Relaxed structures: InN

The amount of Cd in InN was varied, by putting it in place of one In atom in cells of 36, 16 and 8 atoms. In each cell the atoms and the lattice relaxed.

Cd substituting for In in InN (P63mc), 5.56% Cd, spin-polarized, relaxed in PBEsol (VASP):
{"group": "R3m", "cell": {"a": 10.618, "c": 17.19}, "sites": [["Cd", "3a", 0, 0, 0.9457], ["In", "3a", 0, 0, 0.277], ["In", "3a", 0, 0, 0.6111], ["In", "9b", 0.111, 0.5555, 0.445], ["In", "9b", 0.111, 0.222, 0.1118], ["In", "9b", 0.1111, 0.2221, 0.4443], ["In", "18c", 0.0001, 0.3326, 0.9447], ["N", "3a", 0, 0, 0.0759], ["N", "3a", 0, 0, 0.4036], ["N", "3a", 0, 0, 0.737], ["N", "9b", 0.1043, 0.5521, 0.5693], ["N", "9b", 0.11, 0.555, 0.9048], ["N", "9b", 0.111, 0.2221, 0.5706], ["N", "18c", 0.0002, 0.3335, 0.0706]]}

Cd substituting for In in InN (P63mc), 12.5% Cd, relaxed in PBEsol (VASP):
16
Lattice="-1.7678 3.0609 5.7393 1.7669 -3.0614 5.7393 3.5539 6.1334 -0.0006" pbc="T T T"
N 0.044 2.066 2.144
N 1.772 5.063 2.158
In 1.771 1.032 2.871
In 3.547 4.089 2.86
N 1.771 1.029 5.038
N 0.009 4.081 5.038
N 3.551 4.091 5.032
N 1.788 7.154 5.121
In 1.769 -1.019 5.739
In 0.001 2.041 5.749
In 3.546 2.047 5.748
In 1.778 5.109 5.748
N 0.006 2.044 7.927
N 1.736 5.125 7.898
In 1.779 1.017 8.61
Cd 3.556 4.094 8.632

Cd substituting for In in InN (P63mc), 25% Cd, relaxed in PBEsol (VASP):
8
Lattice="3.532 0 0 -1.766 -3.0588 0 0 0 -11.5787" pbc="T T T"
In 1.766 -1.02 -11.562
N 1.766 -1.02 -9.374
In 0 -2.039 -8.688
N 0 -2.039 -6.525
In 1.766 -1.02 -5.795
N 1.766 -1.02 -3.666
Cd 0 -2.039 -2.858
N 0 -2.039 -0.625
